La4Co12Ge (Im-3m)

The starting structure is that of Ce4Rh12Si (Im-3m), with Rh replaced by Co, Si replaced by Ge, and Ce replaced by La.

Method
VASP relaxed the atoms and the lattice in PBE, with PBE PAW potentials (Co, Ge_d, La), a 520 eV cutoff, Gaussian smearing of 0.1 eV and 5×5×5 k-points along the computed cell's own vectors. The spins are collinear and spin–orbit coupling is left out, so no moment has an orbital part. An atom's moment is the part within a sphere round it, so the atoms' moments needn't add up to the cell's. In a test, such moments on V to Ni lay typically 0.2 to 0.4 μB from measured ordered moments. In a test, a search of spin orders like the one below ended with antiparallel spins for three in four known antiferromagnets, and with parallel ones for seven in eight ferromagnets.

Computing times, on virtual CPUs of a shared Intel Xeon server
Method | k-points | Work | Runs | Total CPU time
PBE (VASP) | 5×5×5 | 1 cell of 17 atoms, relaxed | 3 | 4.5 h
A total includes any relaxation, mostly from another method's geometry, and further runs for band edges, spin states, other properties or references, whose cells and meshes can differ.

A machine-learned potential finds that the relaxed structure, once disturbed, distorts and gains about 54 meV per atom or more. The PBE formation energy is against the pure elements, each relaxed by the same method, and has no fitted corrections. In a test on known compounds, such values lay typically 0.05 eV per atom from measured enthalpies, and over 0.18 in one case of ten.

Structure
The crystal is cubic, Im-3m (No. 229), with a = 8.237 Å. These and the sites are of the conventional cell, and the computed one has 17 atoms.

Element | Site | Position | Spin moment in PBE (μB)
Co | 12d | 0, 1/4, 1/2 | 1.03
Co | 12e | 0, 0, 0.3512 | 1.22
Ge | 2a | 0, 0, 0 | −0.02
La | 8c | 1/4, 1/4, 1/4 | −0.16

Results
Net spin moment of the 17-atom cell: PBE gives 12.28 μB
Formation energy: PBE gives 0.033 eV/atom
Volume: PBE gives 16.43 Å³ per atom

In PBE the state given has parallel spins, and no gap or one of under 0.1 eV. Its spins started with sizes of 2.5 μB on Co. The crystal was first relaxed from a start with parallel spins, and two other patterns of signs were then tried at that geometry. The first state is the one given. The nearest other had no atom with a moment of 0.1 μB or more, with a net moment of 0.08 μB for this cell, and lay 91 meV per atom of Co above it. An order that wasn't tried may lie lower. The relaxation kept the symmetry of the atoms and their starting spins. Any distortions of under 0.02 Å were then averaged out.

As the formation energy is positive, the crystal is unstable against its elements in this method.